Trigonal NaYV3O8 from first principles

The starting structure is that of LiYMo3O8 (P3m1), with Mo replaced by V, and Li replaced by Na.

Method
VASP relaxed the atoms and the lattice in PBE+U, with PBE PAW potentials (O, Na_pv, V_pv, Y_sv), a 520 eV cutoff, Gaussian smearing of 0.05 eV, U = 3.25 eV on V d and 5×5×4 k-points along the computed cell's own vectors. r2SCAN was run once at that geometry, with no U, from the same starting spins. The spins are collinear and spin–orbit coupling is left out, so no moment has an orbital part. An atom's moment is the part within a sphere round it, so the atoms' moments needn't add up to the cell's. In a test, such moments on V to Ni lay typically 0.2 to 0.4 μB from measured ordered moments. In a test, a search of spin orders like the one below ended with antiparallel spins for three in four known antiferromagnets, and with parallel ones for seven in eight ferromagnets.

Computing times, on virtual CPUs of a shared Intel Xeon server
Method | k-points | Work | Runs | Total CPU time
PBE+U (VASP) | 5×5×4 | 1 cell of 13 atoms, relaxed | 7 | 3 h
r2SCAN (VASP) | 5×5×4 | 1 cell of 13 atoms, fixed geometry | 1 | 16 min
A total includes any relaxation, mostly from another method's geometry, and further runs for band edges, spin states, other properties or references, whose cells and meshes can differ.

A machine-learned potential finds that the relaxed structure, once disturbed, distorts and gains about 49 meV per atom or more. The PBE+U formation energy is against the pure elements, each relaxed by the same method but with no U on V. It includes the fitted corrections of Wang et al. (2021) that the Materials Project uses: −0.687 eV for each O and −1.700 eV for each V. In a test on known compounds, such values lay typically 0.05 eV per atom from measured enthalpies, and over 0.18 in one case of ten. It doesn't show whether the crystal is stable against other compounds.

Structure
The crystal is trigonal, P3m1 (No. 156), with a = 5.885 Å, c = 5.270 Å. These and the sites are of the conventional cell, and the computed one has 13 atoms.

Element | Site | Position | Spin moment in PBE+U (μB) | Spin moment in r2SCAN (μB)
O | 1a | 0, 0, 0.0827 | 0.02 | 0.00
O | 3d | 0.0155, 0.5077, 0.0498 | −0.05 | −0.05
O | 1b | 1/3, 2/3, 0.4528 | 0.00 | −0.02
O | 3d | 0.3264, 0.1632, 0.4556 | −0.03 | −0.03
Na | 1a | 0, 0, 0.7073 | 0.00 | 0.00
V | 3d | 0.1716, 0.3431, 0.2514 | 1.04 | 1.03
Y | 1c | 2/3, 1/3, 0.7391 | 0.02 | 0.02

Results
Net spin moment of the 13-atom cell: PBE+U gives 3.00 μB, r2SCAN gives 3.00 μB
Formation energy: PBE+U gives −2.619 eV/atom
Volume: PBE+U gives 12.16 Å³ per atom

In PBE+U the state given has parallel spins, and a gap at the computed k-points. Its spins started with sizes of 3 μB on V. The crystal was first relaxed from a start with parallel spins, and two other patterns of signs were then tried at that geometry. The first state is the one given. The nearest other had antiparallel spins that cancel, and lay within 1 meV per atom of V of it, above or below. So small a difference leaves the true order open. The relaxation kept the symmetry of the atoms and their starting spins. Any distortions of under 0.02 Å were then averaged out.